Relaxed structures: Sc4InAl2N7

In Sc4InAl2N7, every Sc atom was replaced by Ga or Y. Each began in the structure of Sc4InAl2N7, and the atoms and the lattice relaxed within its symmetry.

Sc4InAl2N7 (R3m), relaxed in r2SCAN:
{"group": "R3m", "cell": {"a": 3.123, "c": 53.069}, "sites": [["Al", "3a", 0, 0, 0.4304], ["Al", "3a", 0, 0, 0.8555], ["In", "3a", 0, 0, 0.001], ["N", "3a", 0, 0, 0.0759], ["N", "3a", 0, 0, 0.2101], ["N", "3a", 0, 0, 0.3606], ["N", "3a", 0, 0, 0.501], ["N", "3a", 0, 0, 0.6414], ["N", "3a", 0, 0, 0.785], ["N", "3a", 0, 0, 0.9261], ["Sc", "3a", 0, 0, 0.143], ["Sc", "3a", 0, 0, 0.2841], ["Sc", "3a", 0, 0, 0.568], ["Sc", "3a", 0, 0, 0.7179]]}

Sc4InAl2N7 (R3m), relaxed in PBEsol:
{"group": "R3m", "cell": {"a": 3.113, "c": 52.776}, "sites": [["Al", "3a", 0, 0, 0.4305], ["Al", "3a", 0, 0, 0.8556], ["In", "3a", 0, 0, 0.0009], ["N", "3a", 0, 0, 0.0758], ["N", "3a", 0, 0, 0.2102], ["N", "3a", 0, 0, 0.3607], ["N", "3a", 0, 0, 0.5009], ["N", "3a", 0, 0, 0.6412], ["N", "3a", 0, 0, 0.7851], ["N", "3a", 0, 0, 0.926], ["Sc", "3a", 0, 0, 0.143], ["Sc", "3a", 0, 0, 0.2841], ["Sc", "3a", 0, 0, 0.568], ["Sc", "3a", 0, 0, 0.7179]]}

Ga4InAl2N7 (R3m), relaxed in PBEsol:
{"group": "R3m", "cell": {"a": 2.992, "c": 51.568}, "sites": [["Al", "3a", 0, 0, 0.1439], ["Al", "3a", 0, 0, 0.5693], ["Ga", "3a", 0, 0, 0.282], ["Ga", "3a", 0, 0, 0.4312], ["Ga", "3a", 0, 0, 0.7173], ["Ga", "3a", 0, 0, 0.8566], ["In", "3a", 0, 0, 0.9997], ["N", "3a", 0, 0, 0.0743], ["N", "3a", 0, 0, 0.2139], ["N", "3a", 0, 0, 0.3611], ["N", "3a", 0, 0, 0.4993], ["N", "3a", 0, 0, 0.6382], ["N", "3a", 0, 0, 0.7885], ["N", "3a", 0, 0, 0.9247]]}

Y4InAl2N7 (R3m), relaxed in PBEsol:
{"group": "R3m", "cell": {"a": 3.297, "c": 55.045}, "sites": [["Al", "3a", 0, 0, 0.1452], ["Al", "3a", 0, 0, 0.5699], ["In", "3a", 0, 0, 0.9982], ["N", "3a", 0, 0, 0.0735], ["N", "3a", 0, 0, 0.2164], ["N", "3a", 0, 0, 0.3559], ["N", "3a", 0, 0, 0.4986], ["N", "3a", 0, 0, 0.6405], ["N", "3a", 0, 0, 0.7917], ["N", "3a", 0, 0, 0.9233], ["Y", "3a", 0, 0, 0.2823], ["Y", "3a", 0, 0, 0.4329], ["Y", "3a", 0, 0, 0.7141], ["Y", "3a", 0, 0, 0.8575]]}

Y4InAl2N7 (R3m), held on the lattice of Sc4InAl2N7, relaxed in r2SCAN:
{"group": "R3m", "cell": {"a": 3.123, "c": 53.07}, "sites": [["Al", "3a", 0, 0, 0.1454], ["Al", "3a", 0, 0, 0.5697], ["In", "3a", 0, 0, 0.998], ["N", "3a", 0, 0, 0.0738], ["N", "3a", 0, 0, 0.2169], ["N", "3a", 0, 0, 0.3555], ["N", "3a", 0, 0, 0.4982], ["N", "3a", 0, 0, 0.6405], ["N", "3a", 0, 0, 0.7927], ["N", "3a", 0, 0, 0.9224], ["Y", "3a", 0, 0, 0.2818], ["Y", "3a", 0, 0, 0.4335], ["Y", "3a", 0, 0, 0.7141], ["Y", "3a", 0, 0, 0.8576]]}

Y4InAl2N7 (R3m), held on the lattice of Sc4InAl2N7, relaxed in PBEsol:
{"group": "R3m", "cell": {"a": 3.113, "c": 52.776}, "sites": [["Al", "3a", 0, 0, 0.4303], ["Al", "3a", 0, 0, 0.8546], ["In", "3a", 0, 0, 0.002], ["N", "3a", 0, 0, 0.0775], ["N", "3a", 0, 0, 0.2073], ["N", "3a", 0, 0, 0.3596], ["N", "3a", 0, 0, 0.5017], ["N", "3a", 0, 0, 0.6444], ["N", "3a", 0, 0, 0.7832], ["N", "3a", 0, 0, 0.9262], ["Y", "3a", 0, 0, 0.1424], ["Y", "3a", 0, 0, 0.2859], ["Y", "3a", 0, 0, 0.5665], ["Y", "3a", 0, 0, 0.7182]]}
